Trigonal In3Ga3N4Sb2 from first principles

This crystal was derived from In3Ga3As4Sb2 (P3m1; itself made from GaAs by substitution) by replacing As by N.

Method
Structure relaxed by PBEsol in the program Quantum ESPRESSO. Relaxed separately: the machine-learned potential PET-OMat-S.

Computing times, on virtual CPUs of a shared server
Method | k-points | One run
PBEsol (Quantum ESPRESSO) | 10×10×2 | 3 min on 8 CPUs
TPSS (VASP) | 10×10×2 | not given
PET-OMat-S | n/a | under 1 s on 1 CPU
One run is the wall time to compute the 12-atom cell from scratch, at fixed geometry with those k-points, plus any analysis of its bands, orbitals and charges, which differs between methods.

An atom moved by 1.7 Å as the cell relaxed, so its bonds may not be those that it was built with. The cell's proportions changed by 37% as it relaxed. A machine-learned potential finds that this structure, once disturbed, distorts and gains at least 46 meV per atom. The density of states is a broadened average over interpolated bands, and can be 20% or more from the value at the Fermi level itself.

Structure
The crystal is trigonal, P3m1 (No. 156), with a = 3.311 Å, c = 22.343 Å. Its sites are Ga 1c (2/3, 1/3, 0.8192), 1a (0, 0, 0.5701), 1c (2/3, 1/3, 0.3346); N 1a (0, 0, 0.8456), 1c (2/3, 1/3, 0.7326), 1b (1/3, 2/3, 0.5971), 1b (1/3, 2/3, 0.9812); In 1a (0, 0, 0.9432), 1b (1/3, 2/3, 0.6951), 1b (1/3, 2/3, 0.0786); Sb 1a (0, 0, 0.4474), 1c (2/3, 1/3, 0.2052).

Stability
At 0 K, PET-OMat-S finds a vibration that is very soft or unstable.

Properties
Property | PBEsol | PET-OMat-S
Formation energy (eV/atom) | −0.031 | 0.021
Volume per atom (Å³) | 17.67 | 18.75
Density of states within 0.4 eV of E_F (states/eV per atom) | 0.25 | n/a

It has no band gap in PBEsol.